Monoclinic Zn3As2O8 from first principles

Zn3As2O8 was modelled from Zn3P2O8 (C2/c) by replacing P by As.

Method
We optimised the atoms and lattice with plane-wave PBE in Quantum ESPRESSO, keeping the symmetry. We then ran the hybrid HSE06@PBE (GPAW) on the result. For comparison we relaxed it with the machine-learned potential MACE-MPA-0.

Computing times, on virtual CPUs of a shared server
Method | k-points | One run
PBE (Quantum ESPRESSO) | 5×5×2 | 4.3 min on 16 CPUs
HSE06@PBE (GPAW) | 3×3×1 | not given
MACE-MPA-0 | n/a | 1 s on 1 CPU
One run is the wall time to compute the 26-atom cell from scratch, at fixed geometry with those k-points, plus any analysis of its bands, orbitals and charges, which differs between methods.

Structure
data_Zn3As2O8
_symmetry_space_group_name_H-M 'C2/c'
_symmetry_Int_Tables_number 15
_cell_length_a 8.648
_cell_length_b 5.896
_cell_length_c 15.795
_cell_angle_alpha 90
_cell_angle_beta 105.55
_cell_angle_gamma 90
loop_
_atom_site_label
_atom_site_fract_x
_atom_site_fract_y
_atom_site_fract_z
O1 0.0876 0.2231 0.3531
O2 0.3251 0.3364 0.2709
O3 0.207 0.0785 0.0726
O4 0.0899 0.6362 0.0589
As1 0.2837 0.329 0.3708
Zn1 0.0459 0.307 0.066
Zn2 0 0.0147 0.25

Zn has 4 O at 1.92 to 2.04 Å; As has 4 O at 1.71 to 1.76 Å.

Properties
Band gap (eV): PBE gives 2.36, HSE06@PBE gives 4.17
Formation energy (eV/atom): PBE gives −1.299, MACE-MPA-0 gives −1.515
Volume per atom (Å³): PBE gives 14.92, MACE-MPA-0 gives 15.12
Bulk modulus (GPa): MACE-MPA-0 gives 35
Harmonic-mean electron mass (m_e): PBE gives 0.359
Harmonic-mean hole mass (m_e): PBE gives 4.90

In PBE the gap is direct; the valence edge is mainly O p; the conduction edge is mainly Zn s and O s.

Stability
At 0 K, MACE-MPA-0 finds no imaginary vibration at the zone centre.